Relaxed structures: Sr2Pt4Ga3Bi

One point defect at a time was put into Sr2Pt4Ga3Bi: Ga vacancy (4-fold site); Bi-on-Ga antisite (5-fold site); Sr vacancy. The perfect cell has 30 atoms. Its lattice was held, and the atoms relaxed.

Sr2Pt4Ga3Bi (C222), relaxed in r2SCAN:
{"group": "C222", "cell": {"a": 6.377, "b": 6.385, "c": 10.383}, "sites": [["Bi", "2d", 0, 0, 0.5], ["Ga", "2c", 0, 0.5, 0.5], ["Ga", "4k", 0.25, 0.25, 0.1144], ["Pt", "2a", 0, 0, 0], ["Pt", "2b", 0, 0.5, 0], ["Pt", "4k", 0.25, 0.25, 0.3535], ["Sr", "4k", 0.25, 0.25, 0.7632]]}

A neutral Ga vacancy (4-fold site) in Sr2Pt4Ga3Bi (C222), 30-atom cell, relaxed in r2SCAN:
{"group": "C222", "cell": {"a": 6.385, "b": 19.132, "c": 10.383}, "sites": [["Bi", "2c", 0, 0.5, 0.5], ["Bi", "4h", 0, 0.1544, 0.5], ["Ga", "4h", 0, 0.3294, 0.5], ["Ga", "4k", 0.25, 0.25, 0.8731], ["Ga", "8l", 0.2461, 0.4139, 0.1062], ["Pt", "2a", 0, 0, 0], ["Pt", "2b", 0, 0.5, 0], ["Pt", "4g", 0, 0.1708, 0], ["Pt", "4g", 0, 0.3269, 0], ["Pt", "4k", 0.25, 0.25, 0.6308], ["Pt", "8l", 0.215, 0.4103, 0.342], ["Sr", "4k", 0.25, 0.25, 0.2412], ["Sr", "8l", 0.2424, 0.0805, 0.7632]]}

A neutral Ga vacancy (4-fold site) in Sr2Pt4Ga3Bi (C222), 30-atom cell, relaxed in PBEsol:
{"group": "C222", "cell": {"a": 6.337, "b": 18.979, "c": 10.356}, "sites": [["Bi", "2c", 0, 0.5, 0.5], ["Bi", "4h", 0, 0.1536, 0.5], ["Ga", "4h", 0, 0.3298, 0.5], ["Ga", "4k", 0.25, 0.25, 0.871], ["Ga", "8l", 0.247, 0.4137, 0.1064], ["Pt", "2a", 0, 0, 0], ["Pt", "2b", 0, 0.5, 0], ["Pt", "4g", 0, 0.1717, 0], ["Pt", "4g", 0, 0.3267, 0], ["Pt", "4k", 0.25, 0.25, 0.6302], ["Pt", "8l", 0.2146, 0.4105, 0.3416], ["Sr", "4k", 0.25, 0.25, 0.2417], ["Sr", "8l", 0.2429, 0.0805, 0.7646]]}

A neutral Bi-on-Ga antisite (5-fold site) in Sr2Pt4Ga3Bi (C222), 30-atom cell, relaxed in r2SCAN:
30
Lattice="-4.5147 -4.5147 0 -9.0216 4.5069 0 0 0 -10.3825" pbc="T T T"
Pt -6.769 -2.26 -10.373
Pt -4.512 -0.003 -10.379
Pt -4.6 -4.218 -10.324
Pt -2.56 -2.175 -10.312
Pt -8.939 -0.302 -10.324
Pt -6.464 2.17 -10.312
Ga -11.28 -0.007 -9.29
Ga -6.734 -0.039 -9.14
Ga -2.29 0.033 -9.14
Sr -9.023 2.251 -7.91
Sr -4.527 -2.248 -7.826
Sr -4.497 2.243 -7.826
Pt -11.28 -0.007 -6.806
Pt -6.789 0.01 -6.672
Pt -2.235 -0.015 -6.672
Ga -6.769 -2.26 -5.19
Bi -13.487 -0.018 -5.215
Bi -9.074 0.005 -5.215
Bi -4.512 -0.003 -5.207
Ga -11.271 2.242 -5.205
Ga -6.775 2.26 -5.205
Pt -9.021 -2.255 -3.757
Pt -4.518 -2.265 -3.757
Pt -9.023 2.251 -3.74
Sr -6.782 0.01 -2.502
Sr -2.242 -0.015 -2.502
Sr -11.28 -0.007 -2.424
Ga -4.627 -2.147 -1.327
Ga -4.397 2.142 -1.327
Bi -9.023 2.251 -1.006

A neutral Bi-on-Ga antisite (5-fold site) in Sr2Pt4Ga3Bi (C222), 30-atom cell, relaxed in PBEsol:
30
Lattice="-4.4809 -4.4809 0 -8.9506 4.4697 0 0 0 -10.3564" pbc="T T T"
Pt -4.574 -4.18 -10.296
Pt -6.718 -2.244 -10.343
Pt -2.545 -2.151 -10.289
Pt -8.862 -0.308 -10.296
Pt -4.477 -0.004 -10.349
Pt -6.409 2.144 -10.289
Ga -11.193 -0.009 -9.278
Ga -6.677 -0.044 -9.098
Ga -2.277 0.036 -9.098
Sr -8.952 2.231 -7.902
Sr -4.491 -2.233 -7.804
Sr -4.463 2.226 -7.804
Pt -11.193 -0.009 -6.806
Pt -6.741 0.009 -6.648
Pt -2.213 -0.016 -6.648
Ga -6.718 -2.244 -5.18
Bi -13.374 -0.032 -5.203
Bi -9.012 0.013 -5.203
Bi -4.477 -0.004 -5.194
Ga -11.181 2.221 -5.194
Ga -6.724 2.241 -5.194
Pt -4.478 -2.254 -3.755
Pt -8.957 -2.235 -3.755
Pt -8.952 2.231 -3.706
Sr -6.733 0.008 -2.496
Sr -2.222 -0.016 -2.496
Sr -11.193 -0.009 -2.409
Ga -4.598 -2.126 -1.342
Ga -4.356 2.118 -1.342
Bi -8.952 2.231 -0.998

A neutral Sr vacancy in Sr2Pt4Ga3Bi (C222), 30-atom cell, relaxed in r2SCAN:
29
Lattice="-4.5147 -4.5147 0 -9.0216 4.5069 0 0 0 -10.3825" pbc="T T T"
Pt -13.486 -0.002 -10.357
Pt -9.075 -0.011 -10.357
Pt -11.287 2.197 -10.351
Pt -6.759 2.304 -10.351
Ga -6.808 0.034 -9.222
Ga -2.216 -0.04 -9.222
Ga -11.28 -0.007 -9.078
Sr -9.01 -2.267 -7.938
Sr -4.529 -2.252 -7.938
Pt -6.666 -0.037 -6.744
Pt -2.358 0.032 -6.744
Pt -11.28 -0.007 -6.6
Bi -8.94 0.107 -5.302
Bi -9.106 4.395 -5.302
Ga -6.769 -2.26 -5.198
Ga -2.299 -2.285 -5.207
Ga -6.725 2.28 -5.207
Bi -4.512 -0.003 -5.112
Pt -4.551 -2.354 -3.722
Pt -8.987 -2.166 -3.722
Pt -9.023 2.251 -3.621
Sr -11.28 -0.007 -2.48
Sr -6.79 0.02 -2.419
Sr -2.234 -0.026 -2.419
Ga -4.493 -2.282 -1.204
Ga -9.045 -2.238 -1.204
Ga -9.023 2.251 -1.123
Pt -6.769 -2.26 -0.02
Pt -4.512 -0.003 -0.029

A neutral Sr vacancy in Sr2Pt4Ga3Bi (C222), 30-atom cell, relaxed in PBEsol:
29
Lattice="-4.4809 -4.4809 0 -8.9506 4.4697 0 0 0 -10.3564" pbc="T T T"
Pt -13.374 -0.003 -10.339
Pt -9.012 -0.016 -10.339
Pt -11.201 2.171 -10.332
Pt -6.704 2.291 -10.332
Ga -6.761 0.039 -9.195
Ga -2.193 -0.046 -9.195
Ga -11.193 -0.009 -9.04
Sr -8.938 -2.254 -7.922
Sr -4.497 -2.234 -7.922
Pt -6.607 -0.037 -6.732
Pt -2.348 0.029 -6.732
Pt -11.193 -0.009 -6.583
Bi -8.867 0.1 -5.289
Bi -9.038 4.363 -5.289
Ga -2.286 -2.268 -5.187
Ga -6.718 -2.244 -5.192
Ga -6.668 2.26 -5.187
Bi -4.477 -0.004 -5.088
Pt -4.522 -2.341 -3.706
Pt -8.913 -2.148 -3.706
Pt -8.952 2.231 -3.615
Sr -11.193 -0.009 -2.475
Sr -6.739 0.019 -2.406
Sr -2.216 -0.026 -2.406
Ga -4.464 -2.259 -1.21
Ga -8.971 -2.229 -1.21
Ga -8.952 2.231 -1.133
Pt -6.718 -2.244 -0.014
Pt -4.477 -0.004 -0.023
